Relaxed structures: Sr2GaSbO6

In Sr2GaSbO6, every Sb atom was replaced by V, Nb or Ta. Each began in the structure of Sr2GaSbO6, and the atoms and the lattice relaxed within its symmetry.

Sr2GaSbO6 (Fm-3m), unstable to distortion according to a learned potential, relaxed in PBE (CP2K):
{"group": "Fm-3m", "cell": {"a": 8.05}, "sites": [["Ga", "4a", 0, 0, 0], ["O", "24e", 0, 0, 0.2485], ["Sb", "4b", 0, 0, 0.5], ["Sr", "8c", 0.25, 0.25, 0.25]]}

Sr2GaVO6 (Fm-3m), relaxed in PBE (CP2K):
{"group": "Fm-3m", "cell": {"a": 7.807}, "sites": [["Ga", "4a", 0, 0, 0], ["O", "24e", 0, 0, 0.2569], ["Sr", "8c", 0.25, 0.25, 0.25], ["V", "4b", 0, 0, 0.5]]}

Sr2GaNbO6 (Fm-3m), unstable to distortion according to a learned potential, relaxed in PBEsol (VASP):
{"group": "Fm-3m", "cell": {"a": 7.878}, "sites": [["Ga", "4a", 0, 0, 0], ["Nb", "4b", 0, 0, 0.5], ["O", "24e", 0, 0, 0.25], ["Sr", "8c", 0.25, 0.25, 0.25]]}

Sr2GaNbO6 (Fm-3m), unstable to distortion according to a learned potential, relaxed in PBE (CP2K):
{"group": "Fm-3m", "cell": {"a": 8.005}, "sites": [["Ga", "4a", 0, 0, 0], ["Nb", "4b", 0, 0, 0.5], ["O", "24e", 0, 0, 0.2506], ["Sr", "8c", 0.25, 0.25, 0.25]]}

Sr2GaTaO6 (Fm-3m), relaxed in PBEsol (VASP):
{"group": "Fm-3m", "cell": {"a": 7.887}, "sites": [["Ga", "4a", 0, 0, 0], ["O", "24e", 0, 0, 0.2497], ["Sr", "8c", 0.25, 0.25, 0.25], ["Ta", "4b", 0, 0, 0.5]]}

Sr2GaTaO6 (Fm-3m), relaxed in PBE (CP2K):
{"group": "Fm-3m", "cell": {"a": 7.976}, "sites": [["Ga", "4a", 0, 0, 0], ["O", "24e", 0, 0, 0.2518], ["Sr", "8c", 0.25, 0.25, 0.25], ["Ta", "4b", 0, 0, 0.5]]}
